Relaxed structures: W4GaS8

Films of W4GaS8 with (001) faces were cut to different thicknesses. Each has the bulk's composition, and bare surfaces. Indices refer to the conventional cell of the ordered crystal (F-43m). The in-plane lattice was held at the bulk's, and all atoms relaxed.

The (001) surface of W4GaS8 (F-43m), 4.9 Å film, relaxed in PBE (VASP):
13
Lattice="6.9323 0 0 0 6.9323 0 0 0 15.6749" pbc="T T F"
S 0 1.763 6.357
S 0 5.169 6.357
S 3.466 1.515 6.554
S 3.466 5.417 6.554
W 1.497 0 6.984
W 5.435 0 6.984
Ga 3.466 3.466 7.837
W 0 1.497 8.691
W 0 5.435 8.691
S 1.515 3.466 9.121
S 5.417 3.466 9.121
S 1.763 0 9.318
S 5.169 0 9.318

The (001) surface of W4GaS8 (F-43m), 9.8 Å film, relaxed in PBE (VASP):
26
Lattice="6.9323 0 0 0 6.9323 0 0 0 20.5768" pbc="T T F"
S 3.466 1.501 6.509
S 0 1.791 6.457
S 0 5.141 6.457
S 3.466 5.431 6.509
W 1.466 0 7.015
W 5.466 0 7.015
Ga 3.466 3.466 7.736
W 0 1.469 8.848
W 0 5.463 8.848
S 1.582 3.466 9.154
S 5.35 3.466 9.154
S 1.821 0 9.28
S 5.111 0 9.28
S 3.466 1.645 11.297
S 3.466 5.287 11.297
S 0 1.884 11.423
S 0 5.048 11.423
W 1.997 3.466 11.729
W 4.935 3.466 11.729
Ga 0 0 12.841
W 3.466 2 13.562
W 3.466 4.932 13.562
S 1.965 0 14.068
S 4.968 0 14.068
S 1.675 3.466 14.12
S 5.257 3.466 14.12

The (001) surface of W4GaS8 (F-43m), 14.7 Å film, relaxed in PBE (VASP):
39
Lattice="6.9323 0 0 0 6.9323 0 0 0 25.4787" pbc="T T F"
S 0 1.785 6.449
S 0 5.148 6.449
S 3.466 1.501 6.506
S 3.466 5.431 6.506
W 1.47 0 7.018
W 5.462 0 7.018
Ga 3.466 3.466 7.734
W 0 1.472 8.843
W 0 5.46 8.843
S 1.592 3.466 9.155
S 5.34 3.466 9.155
S 1.819 0 9.285
S 5.113 0 9.285
S 3.466 1.606 11.417
S 0 1.902 11.403
S 0 5.03 11.403
S 3.466 5.326 11.417
W 2.042 3.466 11.745
W 4.89 3.466 11.745
Ga 0 0 12.739
W 3.466 2.042 13.734
W 3.466 4.89 13.734
S 1.902 0 14.075
S 5.03 0 14.075
S 1.606 3.466 14.062
S 5.326 3.466 14.062
S 0 1.819 16.194
S 0 5.113 16.194
S 3.466 1.592 16.324
S 3.466 5.34 16.324
W 1.472 0 16.636
W 5.46 0 16.636
Ga 3.466 3.466 17.745
W 0 1.47 18.46
W 0 5.462 18.46
S 1.785 0 19.029
S 5.148 0 19.029
S 1.501 3.466 18.973
S 5.431 3.466 18.973
